Relaxed structures: Hf3Ti5Si8

Hydrostatic pressure was applied to Hf3Ti5Si8. The atoms and the lattice relaxed at each pressure.

Hf3Ti5Si8 (Pmm2), unstable to distortion according to a learned potential, relaxed in PBEsol (GPAW):
{"group": "Pmm2", "cell": {"a": 3.656, "b": 7.484, "c": 9.096}, "sites": [["Hf", "1b", 0, 0.5, 0.0536], ["Hf", "1b", 0, 0.5, 0.5545], ["Hf", "1c", 0.5, 0, 0.246], ["Si", "2g", 0, 0.2505, 0.7856], ["Si", "2g", 0, 0.2574, 0.3027], ["Si", "2h", 0.5, 0.2386, 0.9952], ["Si", "2h", 0.5, 0.2388, 0.5134], ["Ti", "1a", 0, 0, 0.5106], ["Ti", "1a", 0, 0, 0.9925], ["Ti", "1c", 0.5, 0, 0.7494], ["Ti", "1d", 0.5, 0.5, 0.3063], ["Ti", "1d", 0.5, 0.5, 0.7994]]}

Hf3Ti5Si8 (Pmm2), unstable to distortion according to a learned potential, relaxed in LDA (SIESTA):
{"group": "Pmm2", "cell": {"a": 3.632, "b": 7.43, "c": 8.968}, "sites": [["Hf", "1b", 0, 0.5, 0.0527], ["Hf", "1b", 0, 0.5, 0.5535], ["Hf", "1c", 0.5, 0, 0.2468], ["Si", "2g", 0, 0.2497, 0.7842], ["Si", "2g", 0, 0.2562, 0.3007], ["Si", "2h", 0.5, 0.2395, 0.9968], ["Si", "2h", 0.5, 0.2398, 0.5154], ["Ti", "1a", 0, 0, 0.5119], ["Ti", "1a", 0, 0, 0.9941], ["Ti", "1c", 0.5, 0, 0.7504], ["Ti", "1d", 0.5, 0.5, 0.3047], ["Ti", "1d", 0.5, 0.5, 0.7977]]}

Hf3Ti5Si8 (Pmm2), at 5 GPa, relaxed in r2SCAN (VASP):
{"group": "Pmm2", "cell": {"a": 3.63, "b": 7.442, "c": 9.038}, "sites": [["Hf", "1b", 0, 0.5, 0.0526], ["Hf", "1b", 0, 0.5, 0.5541], ["Hf", "1c", 0.5, 0, 0.2469], ["Si", "2g", 0, 0.2513, 0.788], ["Si", "2g", 0, 0.2573, 0.3046], ["Si", "2h", 0.5, 0.2385, 0.9934], ["Si", "2h", 0.5, 0.2388, 0.5106], ["Ti", "1a", 0, 0, 0.5128], ["Ti", "1a", 0, 0, 0.9943], ["Ti", "1c", 0.5, 0, 0.75], ["Ti", "1d", 0.5, 0.5, 0.3045], ["Ti", "1d", 0.5, 0.5, 0.7977]]}

Hf3Ti5Si8 (Pmm2), at 5 GPa, relaxed in PBEsol (GPAW):
{"group": "Pmm2", "cell": {"a": 3.631, "b": 7.435, "c": 8.891}, "sites": [["Hf", "1b", 0, 0.5, 0.0519], ["Hf", "1b", 0, 0.5, 0.5528], ["Hf", "1c", 0.5, 0, 0.2475], ["Si", "2g", 0, 0.2494, 0.7841], ["Si", "2g", 0, 0.2566, 0.3003], ["Si", "2h", 0.5, 0.2391, 0.9972], ["Si", "2h", 0.5, 0.2395, 0.5157], ["Ti", "1a", 0, 0, 0.5125], ["Ti", "1a", 0, 0, 0.9948], ["Ti", "1c", 0.5, 0, 0.7507], ["Ti", "1d", 0.5, 0.5, 0.3039], ["Ti", "1d", 0.5, 0.5, 0.7973]]}

Hf3Ti5Si8 (Pmm2), at 5 GPa, relaxed in LDA (SIESTA):
{"group": "Pmm2", "cell": {"a": 3.619, "b": 7.442, "c": 8.641}, "sites": [["Hf", "1b", 0, 0.5, 0.0457], ["Hf", "1b", 0, 0.5, 0.5477], ["Hf", "1c", 0.5, 0, 0.2536], ["Si", "2g", 0, 0.2474, 0.7808], ["Si", "2g", 0, 0.2548, 0.2936], ["Si", "2h", 0.5, 0.241, 0.0029], ["Si", "2h", 0.5, 0.2418, 0.5205], ["Ti", "1a", 0, 0, 0.0003], ["Ti", "1a", 0, 0, 0.5166], ["Ti", "1c", 0.5, 0, 0.7559], ["Ti", "1d", 0.5, 0.5, 0.2977], ["Ti", "1d", 0.5, 0.5, 0.7927]]}

Hf3Ti5Si8 (Pmm2), at 10 GPa, relaxed in r2SCAN (VASP):
{"group": "Pmm2", "cell": {"a": 3.667, "b": 7.602, "c": 8.32}, "sites": [["Hf", "1b", 0, 0.5, 0.0229], ["Hf", "1b", 0, 0.5, 0.5278], ["Hf", "1c", 0.5, 0, 0.2754], ["Si", "2g", 0, 0.2457, 0.7754], ["Si", "2g", 0, 0.2527, 0.2753], ["Si", "2h", 0.5, 0.2443, 0.0194], ["Si", "2h", 0.5, 0.2443, 0.5314], ["Ti", "1a", 0, 0, 0.018], ["Ti", "1a", 0, 0, 0.5329], ["Ti", "1c", 0.5, 0, 0.7754], ["Ti", "1d", 0.5, 0.5, 0.2753], ["Ti", "1d", 0.5, 0.5, 0.7754]]}

Hf3Ti5Si8 (Pmm2), at 10 GPa, relaxed in PBEsol (GPAW):
{"group": "Pmm2", "cell": {"a": 3.652, "b": 7.577, "c": 8.279}, "sites": [["Hf", "1b", 0, 0.5, 0.023], ["Hf", "1b", 0, 0.5, 0.5279], ["Hf", "1c", 0.5, 0, 0.2753], ["Si", "2g", 0, 0.2451, 0.7754], ["Si", "2g", 0, 0.253, 0.2754], ["Si", "2h", 0.5, 0.2439, 0.5315], ["Si", "2h", 0.5, 0.2439, 0.0191], ["Ti", "1a", 0, 0, 0.0178], ["Ti", "1a", 0, 0, 0.5329], ["Ti", "1c", 0.5, 0, 0.7753], ["Ti", "1d", 0.5, 0.5, 0.2754], ["Ti", "1d", 0.5, 0.5, 0.7754]]}

Hf3Ti5Si8 (started in Pmm2), at 10 GPa, relaxed in LDA (SIESTA):
{"group": "Pmmm", "cell": {"a": 3.624, "b": 7.526, "c": 8.201}, "sites": [["Hf", "1b", 0.5, 0, 0], ["Hf", "2r", 0, 0.5, 0.2523], ["Si", "2m", 0, 0.2524, 0], ["Si", "2n", 0, 0.2451, 0.5], ["Si", "4v", 0.5, 0.2443, 0.2561], ["Ti", "1d", 0.5, 0, 0.5], ["Ti", "1f", 0.5, 0.5, 0], ["Ti", "1h", 0.5, 0.5, 0.5], ["Ti", "2q", 0, 0, 0.2573]]}

Hf3Ti5Si8 (Pmm2), at 20 GPa, relaxed in r2SCAN (VASP):
{"group": "Pmm2", "cell": {"a": 3.633, "b": 7.52, "c": 8.052}, "sites": [["Hf", "1b", 0, 0.5, 0.023], ["Hf", "1b", 0, 0.5, 0.5277], ["Hf", "1c", 0.5, 0, 0.2755], ["Si", "2g", 0, 0.2454, 0.7755], ["Si", "2g", 0, 0.2517, 0.2753], ["Si", "2h", 0.5, 0.2448, 0.531], ["Si", "2h", 0.5, 0.2449, 0.0197], ["Ti", "1a", 0, 0, 0.0182], ["Ti", "1a", 0, 0, 0.5328], ["Ti", "1c", 0.5, 0, 0.7754], ["Ti", "1d", 0.5, 0.5, 0.2752], ["Ti", "1d", 0.5, 0.5, 0.7754]]}

Hf3Ti5Si8 (Pmm2), at 20 GPa, relaxed in PBEsol (GPAW):
{"group": "Pmm2", "cell": {"a": 3.613, "b": 7.497, "c": 8.038}, "sites": [["Hf", "1b", 0, 0.5, 0.0231], ["Hf", "1b", 0, 0.5, 0.5277], ["Hf", "1c", 0.5, 0, 0.2753], ["Si", "2g", 0, 0.2449, 0.7754], ["Si", "2g", 0, 0.2521, 0.2754], ["Si", "2h", 0.5, 0.2443, 0.0193], ["Si", "2h", 0.5, 0.2443, 0.5314], ["Ti", "1a", 0, 0, 0.018], ["Ti", "1a", 0, 0, 0.5327], ["Ti", "1c", 0.5, 0, 0.7753], ["Ti", "1d", 0.5, 0.5, 0.2754], ["Ti", "1d", 0.5, 0.5, 0.7754]]}

Hf3Ti5Si8 (started in Pmm2), at 20 GPa, relaxed in LDA (SIESTA):
{"group": "Pmmm", "cell": {"a": 3.578, "b": 7.45, "c": 7.98}, "sites": [["Hf", "1b", 0.5, 0, 0], ["Hf", "2r", 0, 0.5, 0.2522], ["Si", "2m", 0, 0.2519, 0], ["Si", "2n", 0, 0.2451, 0.5], ["Si", "4v", 0.5, 0.2445, 0.2559], ["Ti", "1d", 0.5, 0, 0.5], ["Ti", "1f", 0.5, 0.5, 0], ["Ti", "1h", 0.5, 0.5, 0.5], ["Ti", "2q", 0, 0, 0.2571]]}
